Relaxed structures: Nb2CN

Biaxial strain was applied to Nb2CN in the (0001) plane. Positive strain is tensile. Indices refer to the conventional cell of the ordered crystal (R-3m). On the cubic axes of the simpler crystal in which C and N aren't told apart, (0001) is of the type {111}. The atoms and the rest of the lattice relaxed, so that the only stress is the imposed one.

Nb2CN (R-3m), unstable to distortion according to a learned potential, relaxed in PBEsol (VASP):
{"group": "R-3m", "cell": {"a": 3.121, "c": 61.229}, "sites": [["C", "6c", 0, 0, 0.2493], ["C", "6c", 0, 0, 0.375], ["N", "3a", 0, 0, 0], ["N", "3b", 0, 0, 0.5], ["N", "6c", 0, 0, 0.126], ["Nb", "6c", 0, 0, 0.0627], ["Nb", "6c", 0, 0, 0.1871], ["Nb", "6c", 0, 0, 0.312], ["Nb", "6c", 0, 0, 0.4377]]}

Nb2CN (R-3m), -0.75% biaxial strain in the (0001) plane, relaxed in PBEsol (VASP):
{"group": "R-3m", "cell": {"a": 3.097, "c": 61.65}, "sites": [["C", "6c", 0, 0, 0.2494], ["C", "6c", 0, 0, 0.375], ["N", "3a", 0, 0, 0], ["N", "3b", 0, 0, 0.5], ["N", "6c", 0, 0, 0.1259], ["Nb", "6c", 0, 0, 0.0626], ["Nb", "6c", 0, 0, 0.1872], ["Nb", "6c", 0, 0, 0.312], ["Nb", "6c", 0, 0, 0.4377]]}

Nb2CN (R-3m), -1.5% biaxial strain in the (0001) plane, relaxed in PBEsol (VASP):
{"group": "R-3m", "cell": {"a": 3.074, "c": 62.105}, "sites": [["C", "6c", 0, 0, 0.2495], ["C", "6c", 0, 0, 0.375], ["N", "3a", 0, 0, 0], ["N", "3b", 0, 0, 0.5], ["N", "6c", 0, 0, 0.1258], ["Nb", "6c", 0, 0, 0.0625], ["Nb", "6c", 0, 0, 0.1872], ["Nb", "6c", 0, 0, 0.312], ["Nb", "6c", 0, 0, 0.4376]]}

Nb2CN (R-3m), -2.25% biaxial strain in the (0001) plane, relaxed in PBEsol (VASP):
{"group": "R-3m", "cell": {"a": 3.051, "c": 62.555}, "sites": [["C", "6c", 0, 0, 0.2496], ["C", "6c", 0, 0, 0.375], ["N", "3a", 0, 0, 0], ["N", "3b", 0, 0, 0.5], ["N", "6c", 0, 0, 0.1257], ["Nb", "6c", 0, 0, 0.0625], ["Nb", "6c", 0, 0, 0.1872], ["Nb", "6c", 0, 0, 0.312], ["Nb", "6c", 0, 0, 0.4374]]}

Nb2CN (R-3m), -2.25% biaxial strain in the (0001) plane, other dimensions held, relaxed in PBEsol (VASP):
{"group": "R-3m", "cell": {"a": 3.051, "c": 61.22}, "sites": [["C", "6c", 0, 0, 0.2495], ["C", "6c", 0, 0, 0.375], ["N", "3a", 0, 0, 0], ["N", "3b", 0, 0, 0.5], ["N", "6c", 0, 0, 0.1258], ["Nb", "6c", 0, 0, 0.0626], ["Nb", "6c", 0, 0, 0.1872], ["Nb", "6c", 0, 0, 0.3121], ["Nb", "6c", 0, 0, 0.4377]]}
